Sr2HfPbO6 (I4/m)

Sr2HfPbO6 was derived from Sr2HfSnO6 (I4/m; itself made from SrSnO3 by substitution) by replacing Sn by Pb.

Method
LDA: plane-wave DFT (our DFT code), gave the structure
HSE06@PBE: hybrid DFT (GPAW), at the LDA geometry
MACE-MPA-0: machine-learned potential, relaxed for itself

Computing times, on virtual CPUs of a shared Intel Xeon (Granite Rapids) server
Method | k-points | One run
LDA (our DFT code) | 6×6×6 | 19 s on 1 CPU
r2SCAN (our DFT code) | 6×6×6 | 48 s on 1 CPU
HSE06@PBE (GPAW) | 3×3×3 | not given
MACE-MPA-0 | n/a | under 1 s on 1 CPU
One run is the wall time to compute the 10-atom cell from scratch, at fixed geometry with those k-points, plus any analysis of its bands, orbitals and charges, which differs between methods.

A machine-learned potential finds that this structure, once disturbed, distorts and gains at least 20 meV per atom. The HSE06@PBE k-mesh misses a band edge, which was reached by a step of 0.53 eV along the LDA bands. Spin-orbit coupling is left out of the properties listed below, though the crystal holds Pb.

Structure
The crystal is tetragonal (I4/m). Its primitive cell in extended XYZ format, in Å:
10
Lattice="0 4.1666 -4.042 0 4.1666 4.042 4.042 -4.1666 0" pbc="T T T"
O 0.538 4.167 2.066
O 2.066 4.167 -0.538
O 1.976 0 0.538
O 3.504 0 -2.066
O 0 2.037 0
O 0 6.296 0
Sr 2.021 2.083 -2.021
Sr 2.021 2.083 2.021
Pb 0 4.167 0
Hf 0 0 0

Sr has 8 O at 2.56 to 2.86 Å; Hf has 6 O at 2.04 to 2.05 Å; Pb has 6 O at 2.13 to 2.14 Å.

Properties
Property | LDA | HSE06@PBE | MACE-MPA-0
Band gap (eV) | 2.55 | 4.31 | n/a
Formation energy (eV/atom) | −2.857 | n/a | −2.700
Volume per atom (Å³) | 13.61 | n/a | 14.52
Harmonic-mean electron mass (m_e) | 0.403 | n/a | n/a
Highest TO phonon at Γ (cm⁻¹) | 763 | n/a | 724

In LDA the gap is indirect; the valence edge is mainly O p; the conduction edge is mainly Pb s, O p and Hf d.

Stability
At 0 K, LDA finds it unstable, with imaginary vibration at the zone centre (down to 108i cm⁻¹).